Relaxed structures: Sc2InS

In Sc2InS, a fraction x of the In atoms was replaced by Ga. Every composition used one cell of 12 atoms with 3 of these sites, and the atoms and the lattice relaxed.

Sc2InS (C2/m), relaxed in r2SCAN (our DFT code):
{"group": "C2/m", "cell": {"a": 6.186, "b": 3.573, "c": 7.833, "beta": 105.26}, "sites": [["In", "2a", 0, 0, 0], ["S", "2d", 0, 0.5, 0.5], ["Sc", "4i", 0.2324, 0, 0.6976]]}

Sc2InS (C2/m), relaxed in PBEsol (our DFT code):
{"group": "C2/m", "cell": {"a": 6.107, "b": 3.527, "c": 7.776, "beta": 105.17}, "sites": [["In", "2a", 0, 0, 0], ["S", "2d", 0, 0.5, 0.5], ["Sc", "4i", 0.2316, 0, 0.6955]]}

Sc2InS (C2/m), relaxed in OFR2 (VASP):
{"group": "C2/m", "cell": {"a": 6.137, "b": 3.545, "c": 7.797, "beta": 105.2}, "sites": [["In", "2a", 0, 0, 0], ["S", "2d", 0, 0.5, 0.5], ["Sc", "4i", 0.2327, 0, 0.6985]]}

Sc2InS (C2/m), relaxed in HSE06 (our DFT code):
{"group": "C2/m", "cell": {"a": 6.159, "b": 3.558, "c": 7.848, "beta": 105.17}, "sites": [["In", "2a", 0, 0, 0], ["S", "2d", 0, 0.5, 0.5], ["Sc", "4i", 0.232, 0, 0.6962]]}

Sc6In2GaS3 (C2/m), relaxed in PBEsol (our DFT code):
{"group": "C2/m", "cell": {"a": 6.085, "b": 10.546, "c": 7.641, "beta": 105.43}, "sites": [["Ga", "2a", 0, 0, 0], ["In", "4g", 0, 0.3344, 0], ["S", "2d", 0, 0.5, 0.5], ["S", "4h", 0, 0.1689, 0.5], ["Sc", "4i", 0.2275, 0, 0.7005], ["Sc", "8j", 0.2372, 0.3362, 0.7026]]}

Sc6In2GaS3 (C2/m), relaxed in OFR2 (VASP):
{"group": "C2/m", "cell": {"a": 6.124, "b": 10.608, "c": 7.64, "beta": 105.53}, "sites": [["Ga", "2a", 0, 0, 0], ["In", "4g", 0, 0.335, 0], ["S", "2d", 0, 0.5, 0.5], ["S", "4h", 0, 0.1691, 0.5], ["Sc", "4i", 0.2281, 0, 0.7042], ["Sc", "8j", 0.2392, 0.3365, 0.7067]]}

Sc6In2GaS3 (C2/m), relaxed in HSE06 (our DFT code):
{"group": "C2/m", "cell": {"a": 6.137, "b": 10.64, "c": 7.712, "beta": 105.43}, "sites": [["Ga", "2a", 0, 0, 0], ["In", "4g", 0, 0.3343, 0], ["S", "2d", 0, 0.5, 0.5], ["S", "4h", 0, 0.1687, 0.5], ["Sc", "4i", 0.2281, 0, 0.7017], ["Sc", "8j", 0.2375, 0.3361, 0.7035]]}

Sc6InGa2S3 (C2/m), relaxed in PBEsol (our DFT code):
{"group": "C2/m", "cell": {"a": 6.077, "b": 10.534, "c": 7.455, "beta": 105.84}, "sites": [["Ga", "4g", 0, 0.3314, 0], ["In", "2a", 0, 0, 0], ["S", "2d", 0, 0.5, 0.5], ["S", "4h", 0, 0.1637, 0.5], ["Sc", "4i", 0.2459, 0, 0.713], ["Sc", "8j", 0.233, 0.3297, 0.7097]]}

Sc6InGa2S3 (C2/m), relaxed in OFR2 (VASP):
{"group": "C2/m", "cell": {"a": 6.136, "b": 10.639, "c": 7.409, "beta": 106.11}, "sites": [["Ga", "4g", 0, 0.331, 0], ["In", "2a", 0, 0, 0], ["S", "2d", 0, 0.5, 0.5], ["S", "4h", 0, 0.1635, 0.5], ["Sc", "4i", 0.2492, 0, 0.7192], ["Sc", "8j", 0.2343, 0.3292, 0.7153]]}

Sc2GaS (C2/m), relaxed in r2SCAN (our DFT code):
{"group": "C2/m", "cell": {"a": 6.205, "b": 3.582, "c": 7.203, "beta": 106.67}, "sites": [["Ga", "2a", 0, 0, 0], ["S", "2d", 0, 0.5, 0.5], ["Sc", "4i", 0.2423, 0, 0.7274]]}

Sc2GaS (C2/m), relaxed in PBEsol (our DFT code):
{"group": "C2/m", "cell": {"a": 6.095, "b": 3.518, "c": 7.208, "beta": 106.35}, "sites": [["Ga", "2a", 0, 0, 0], ["S", "2d", 0, 0.5, 0.5], ["Sc", "4i", 0.2405, 0, 0.722]]}

Sc2GaS (C2/m), relaxed in OFR2 (VASP):
{"group": "C2/m", "cell": {"a": 6.161, "b": 3.555, "c": 7.165, "beta": 106.63}, "sites": [["Ga", "2a", 0, 0, 0], ["S", "2d", 0, 0.5, 0.5], ["Sc", "4i", 0.2423, 0, 0.7275]]}

Sc2GaS (C2/m), relaxed in HSE06 (our DFT code):
{"group": "C2/m", "cell": {"a": 6.152, "b": 3.55, "c": 7.287, "beta": 106.31}, "sites": [["Ga", "2a", 0, 0, 0], ["S", "2d", 0, 0.5, 0.5], ["Sc", "4i", 0.2411, 0, 0.7243]]}
